Crystal record: MoWCr2Ni2 (Imm2)

This crystal was built from WCrFe (Imma) by replacing Fe by Ni, then making a 1 + 1 superlattice of W and Mo (001) planes.

Structure relaxed by r2SCAN in the program VASP. Relaxed separately: PBEsol (VASP) and the machine-learned potential PET-OMat-S.

Computing times, on virtual CPUs of a shared AMD EPYC server
Method | k-points | One run
r2SCAN (VASP) | 10×10×10 | not given
r2SCAN (GPAW) | 10×10×10 | 5.7 min on 8 CPUs
PBEsol (VASP) | 10×10×10 | not given
r2SCAN-L (VASP) | 10×10×10 | not given
SCAN (VASP) | 10×10×10 | not given
PET-OMat-S | n/a | under 1 s on 1 CPU
One run is the wall time to compute the 6-atom cell from scratch, at fixed geometry with those k-points, plus any analysis of its bands, orbitals and charges, which differs between methods.

The properties listed below are for a state with no moment on Cr or Ni. The density of states is a broadened average over interpolated bands, and can be 20% or more from the value at the Fermi level itself. The k-mesh alone can make changes of about 3% in the density of states, so its trend here is hardly resolved.

Property | r2SCAN | PBEsol | PET-OMat-S
Formation energy (eV/atom) | 0.167 | 0.022 | 0.047
Volume per atom (Å³) | 12.38 | 12.23 | 12.61
Bulk modulus (GPa) | n/a | n/a | 242
Density of states within 0.4 eV of E_F (states/eV per atom) | 1.08 | 1.13 | n/a

It has no band gap in r2SCAN, and the states at the Fermi level are mainly Cr d and Ni d.

At 0 K, PET-OMat-S finds no imaginary vibration in a supercell of 48 atoms. In r2SCAN it is unstable against its elements.

Orthorhombic, Imm2 (No. 44), with a = 4.561 Å, b = 4.769 Å, c = 6.829 Å
Cr 4c (0.255, 0, 0.751)
Ni 4d (0, 0.251, 0.998)
Mo 2b (1/2, 0, 0.132)
W 2a (0, 0, 0.371)